Relaxed structures: Al3AsSb2

One point defect at a time was put into Al3AsSb2: Al vacancy (site 3 of 6); Sb-on-As antisite (site 2 of 2); Al-on-Sb antisite (site 1 of 4). The perfect cell has 48 atoms. Its lattice was held, and the atoms relaxed.

A neutral Al vacancy (site 3 of 6) in Al3AsSb2 (P3m1), 48-atom cell, spin-polarized, relaxed in PBE (VASP):
{"group": "P3m1", "cell": {"a": 8.557, "c": 21.164}, "sites": [["Al", "1a", 0, 0, 0.004], ["Al", "1a", 0, 0, 0.3314], ["Al", "1a", 0, 0, 0.6538], ["Al", "1c", "2/3", "1/3", 0.1781], ["Al", "1c", "2/3", "1/3", 0.8296], ["Al", "3d", 0.0004, 0.5002, 0.004], ["Al", "3d", 0.1666, 0.3333, 0.829], ["Al", "3d", 0.1667, 0.3335, 0.1792], ["Al", "3d", 0.1696, 0.3392, 0.5021], ["Al", "3d", 0.5008, 0.0016, 0.3337], ["Al", "3d", 0.5025, 0.005, 0.6536], ["As", "1c", "2/3", "1/3", 0.2954], ["As", "1c", "2/3", "1/3", 0.6176], ["As", "3d", 0.167, 0.334, 0.2972], ["As", "3d", 0.1672, 0.3343, 0.6208], ["Sb", "1a", 0, 0, 0.1316], ["Sb", "1a", 0, 0, 0.4587], ["Sb", "1a", 0, 0, 0.7827], ["Sb", "1c", "2/3", "1/3", 0.9574], ["Sb", "3d", 0.0006, 0.5003, 0.1312], ["Sb", "3d", 0.1666, 0.3332, 0.957], ["Sb", "3d", 0.5003, 0.0006, 0.783], ["Sb", "3d", 0.5168, 0.0335, 0.4615]]}

A neutral Sb-on-As antisite (site 2 of 2) in Al3AsSb2 (P3m1), 48-atom cell, relaxed in PBE (VASP):
{"group": "P3m1", "cell": {"a": 8.557, "c": 21.164}, "sites": [["Al", "1a", 0, 0, 0.0042], ["Al", "1a", 0, 0, 0.3298], ["Al", "1a", 0, 0, 0.6582], ["Al", "1c", "2/3", "1/3", 0.1774], ["Al", "1c", "2/3", "1/3", 0.4957], ["Al", "1c", "2/3", "1/3", 0.8294], ["Al", "3d", 0.0019, 0.5009, 0.3287], ["Al", "3d", 0.014, 0.507, 0.6591], ["Al", "3d", 0.1664, 0.3328, 0.8323], ["Al", "3d", 0.1666, 0.3332, 0.1764], ["Al", "3d", 0.1668, 0.3336, 0.5039], ["Al", "3d", 0.5006, 0.0013, 0.0038], ["As", "1c", "2/3", "1/3", 0.2954], ["As", "3d", 0.1663, 0.3326, 0.2942], ["As", "3d", 0.1667, 0.3333, 0.6223], ["Sb", "1a", 0, 0, 0.1308], ["Sb", "1a", 0, 0, 0.4578], ["Sb", "1a", 0, 0, 0.7858], ["Sb", "1c", "2/3", "1/3", 0.6214], ["Sb", "1c", "2/3", "1/3", 0.957], ["Sb", "3d", 0.0029, 0.5015, 0.7863], ["Sb", "3d", 0.0042, 0.5021, 0.4557], ["Sb", "3d", 0.1666, 0.3332, 0.9591], ["Sb", "3d", 0.5003, 0.0007, 0.1309]]}

A neutral Al-on-Sb antisite (site 1 of 4) in Al3AsSb2 (P3m1), 48-atom cell, relaxed in PBE (VASP):
{"group": "P3m1", "cell": {"a": 8.557, "c": 21.164}, "sites": [["Al", "1a", 0, 0, 0.1761], ["Al", "1a", 0, 0, 0.5043], ["Al", "1a", 0, 0, 0.8308], ["Al", "1b", "1/3", "2/3", 0.0061], ["Al", "1b", "1/3", "2/3", 0.1256], ["Al", "1b", "1/3", "2/3", 0.3306], ["Al", "1b", "1/3", "2/3", 0.6568], ["Al", "3d", 0.0001, 0.5, 0.5041], ["Al", "3d", 0.0128, 0.5064, 0.1793], ["Al", "3d", 0.3324, 0.1662, 0.3307], ["Al", "3d", 0.3331, 0.1666, 0.6564], ["Al", "3d", 0.3355, 0.1677, 0.0031], ["Al", "3d", 0.5007, 0.0014, 0.8298], ["As", "1a", 0, 0, 0.2946], ["As", "1a", 0, 0, 0.622], ["As", "3d", 0, 0.5, 0.622], ["As", "3d", 0.5006, 0.0013, 0.2967], ["Sb", "1a", 0, 0, 0.9581], ["Sb", "1b", "1/3", "2/3", 0.458], ["Sb", "1b", "1/3", "2/3", 0.7844], ["Sb", "3d", 0.0019, 0.5009, 0.9564], ["Sb", "3d", 0.3325, 0.1662, 0.7837], ["Sb", "3d", 0.3328, 0.1664, 0.4581], ["Sb", "3d", 0.3363, 0.1681, 0.1308]]}
